Relaxed structures: PbSnSe2

In PbSnSe2, every Pb atom was replaced by Ge, Cd or Hg. Each began in the structure of PbSnSe2, and the atoms and the lattice relaxed within its symmetry.

PbSnSe2 (P4/mmm), relaxed in rVV10 (VASP):
{"group": "P4/mmm", "cell": {"a": 4.378, "c": 6.192}, "sites": [["Pb", "1a", 0, 0, 0], ["Se", "1b", 0, 0, 0.5], ["Se", "1c", 0.5, 0.5, 0], ["Sn", "1d", 0.5, 0.5, 0.5]]}

PbSnSe2 (P4/mmm), relaxed in SCAN (GPAW):
{"group": "P4/mmm", "cell": {"a": 4.303, "c": 6.085}, "sites": [["Pb", "1a", 0, 0, 0], ["Se", "1b", 0, 0, 0.5], ["Se", "1c", 0.5, 0.5, 0], ["Sn", "1d", 0.5, 0.5, 0.5]]}

PbSnSe2 (P4/mmm), relaxed in HSE06 (our DFT code):
{"group": "P4/mmm", "cell": {"a": 4.312, "c": 6.098}, "sites": [["Pb", "1a", 0, 0, 0], ["Se", "1b", 0, 0, 0.5], ["Se", "1c", 0.5, 0.5, 0], ["Sn", "1d", 0.5, 0.5, 0.5]]}

PbSnSe2 (P4/mmm), relaxed in SCAN0 (VASP):
{"group": "P4/mmm", "cell": {"a": 4.294, "c": 6.058}, "sites": [["Pb", "1a", 0, 0, 0], ["Se", "1b", 0, 0, 0.5], ["Se", "1c", 0.5, 0.5, 0], ["Sn", "1d", 0.5, 0.5, 0.5]]}

GeSnSe2 (P4/mmm), unstable to distortion according to a learned potential, relaxed in HSE06 (our DFT code):
{"group": "P4/mmm", "cell": {"a": 4.124, "c": 5.827}, "sites": [["Ge", "1a", 0, 0, 0], ["Se", "1b", 0, 0, 0.5], ["Se", "1c", 0.5, 0.5, 0], ["Sn", "1d", 0.5, 0.5, 0.5]]}

GeSnSe2 (P4/mmm), unstable to distortion according to a learned potential, relaxed in SCAN0 (VASP):
{"group": "P4/mmm", "cell": {"a": 4.105, "c": 5.795}, "sites": [["Ge", "1a", 0, 0, 0], ["Se", "1b", 0, 0, 0.5], ["Se", "1c", 0.5, 0.5, 0], ["Sn", "1d", 0.5, 0.5, 0.5]]}

CdSnSe2 (P4/mmm), relaxed in SCAN (GPAW):
{"group": "P4/mmm", "cell": {"a": 4.127, "c": 5.824}, "sites": [["Cd", "1a", 0, 0, 0], ["Se", "1b", 0, 0, 0.5], ["Se", "1c", 0.5, 0.5, 0], ["Sn", "1d", 0.5, 0.5, 0.5]]}

CdSnSe2 (P4/mmm), relaxed in HSE06 (our DFT code):
{"group": "P4/mmm", "cell": {"a": 4.138, "c": 5.835}, "sites": [["Cd", "1a", 0, 0, 0], ["Se", "1b", 0, 0, 0.5], ["Se", "1c", 0.5, 0.5, 0], ["Sn", "1d", 0.5, 0.5, 0.5]]}

HgSnSe2 (P4/mmm), unstable to distortion according to a learned potential, relaxed in rVV10 (VASP):
{"group": "P4/mmm", "cell": {"a": 4.234, "c": 5.974}, "sites": [["Hg", "1a", 0, 0, 0], ["Se", "1b", 0, 0, 0.5], ["Se", "1c", 0.5, 0.5, 0], ["Sn", "1d", 0.5, 0.5, 0.5]]}

HgSnSe2 (P4/mmm), unstable to distortion according to a learned potential, relaxed in SCAN (GPAW):
{"group": "P4/mmm", "cell": {"a": 4.143, "c": 5.847}, "sites": [["Hg", "1a", 0, 0, 0], ["Se", "1b", 0, 0, 0.5], ["Se", "1c", 0.5, 0.5, 0], ["Sn", "1d", 0.5, 0.5, 0.5]]}

HgSnSe2 (P4/mmm), unstable to distortion according to a learned potential, relaxed in HSE06 (our DFT code):
{"group": "P4/mmm", "cell": {"a": 4.144, "c": 5.843}, "sites": [["Hg", "1a", 0, 0, 0], ["Se", "1b", 0, 0, 0.5], ["Se", "1c", 0.5, 0.5, 0], ["Sn", "1d", 0.5, 0.5, 0.5]]}

CdSnSe2 (P4/mmm), held on the lattice of PbSnSe2, relaxed in r2SCAN (our DFT code):
{"group": "P4/mmm", "cell": {"a": 4.317, "c": 6.1}, "sites": [["Cd", "1a", 0, 0, 0], ["Se", "1b", 0, 0, 0.5], ["Se", "1c", 0.5, 0.5, 0], ["Sn", "1d", 0.5, 0.5, 0.5]]}

CdSnSe2 (P4/mmm), held on the lattice of PbSnSe2, relaxed in PBEsol (our DFT code):
{"group": "P4/mmm", "cell": {"a": 4.265, "c": 6.026}, "sites": [["Cd", "1a", 0, 0, 0], ["Se", "1b", 0, 0, 0.5], ["Se", "1c", 0.5, 0.5, 0], ["Sn", "1d", 0.5, 0.5, 0.5]]}

CdSnSe2 (P4/mmm), held on the lattice of PbSnSe2, relaxed in SCAN (GPAW):
{"group": "P4/mmm", "cell": {"a": 4.305, "c": 6.082}, "sites": [["Cd", "1a", 0, 0, 0], ["Se", "1b", 0, 0, 0.5], ["Se", "1c", 0.5, 0.5, 0], ["Sn", "1d", 0.5, 0.5, 0.5]]}

CdSnSe2 (P4/mmm), held on the lattice of PbSnSe2, relaxed in HSE06 (our DFT code):
{"group": "P4/mmm", "cell": {"a": 4.313, "c": 6.095}, "sites": [["Cd", "1a", 0, 0, 0], ["Se", "1b", 0, 0, 0.5], ["Se", "1c", 0.5, 0.5, 0], ["Sn", "1d", 0.5, 0.5, 0.5]]}
